Relaxed structures: BiSbSeTe2

The amount of I in BiSbSeTe2 was varied, by putting it in place of one Te atom (next to 1 Bi, 2 Sb and 3 Te) in cells of 20 and 10 atoms. In each cell the atoms and the lattice relaxed.

BiSbSeTe2 (Pm), relaxed in PBE+D3(BJ) (VASP):
{"group": "Pm", "cell": {"a": 7.336, "b": 4.251, "c": 10.169, "beta": 103.12}, "sites": [["Bi", "1a", 0.3968, 0, 0.1874], ["Bi", "1b", 0.1147, 0.5, 0.8047], ["Sb", "1a", 0.5942, 0, 0.8105], ["Sb", "1b", 0.9049, 0.5, 0.2065], ["Se", "1b", 0.2708, 0.5, 0.344], ["Se", "1b", 0.5031, 0.5, 0.0049], ["Te", "1a", 0.2238, 0, 0.6205], ["Te", "1a", 0.7945, 0, 0.38], ["Te", "1a", 0.9928, 0, 0.0022], ["Te", "1b", 0.7044, 0.5, 0.6393]]}

I substituting for Te (next to 1 Bi, 2 Sb and 3 Te) in BiSbSeTe2 (Pm), 12.5% I, relaxed in PBE+D3(BJ) (VASP):
20
Lattice="-7.43 4.3099 -0.0403 7.43 4.3099 0.0403 2.4177 -4.3099 -9.8071" pbc="T T T"
Te 2.391 0 -9.769
Se -1.298 2.181 -9.757
Te 2.371 4.31 -9.758
Se 6.132 2.129 -9.717
Bi -2.553 0 -8.064
Sb 1.256 -2.234 -7.88
Bi 4.918 0 -7.915
Sb 1.256 2.234 -7.88
Se -3.846 2.125 -6.507
Se 3.584 2.185 -6.467
Te 0.017 4.31 -6.112
I -0.07 0 -6.038
Te 2.618 0 -3.656
Te 2.614 4.31 -3.735
Te -1.363 2.198 -3.47
Te 6.067 2.112 -3.43
Bi 1.327 2.19 -1.969
Bi 1.327 6.429 -1.969
Sb -2.566 4.31 -1.762
Sb 4.833 4.31 -1.83

I substituting for Te (next to 1 Bi, 2 Sb and 3 Te) in BiSbSeTe2 (Pm), 25% I, relaxed in PBE+D3(BJ) (VASP):
10
Lattice="0 -4.3305 0 -7.5091 0 -0.0304 2.457 0 -9.8373" pbc="T T T"
Se -1.355 -2.165 -9.77
Te -5.057 0 -9.807
Sb 1.327 -2.165 -8.021
Bi -2.568 0 -8.026
Se -3.912 -2.165 -6.565
I 0 0 -6.044
Te -4.799 0 -3.716
Te -1.427 -2.165 -3.407
Bi -6.146 -2.165 -2.08
Sb -2.622 0 -1.755
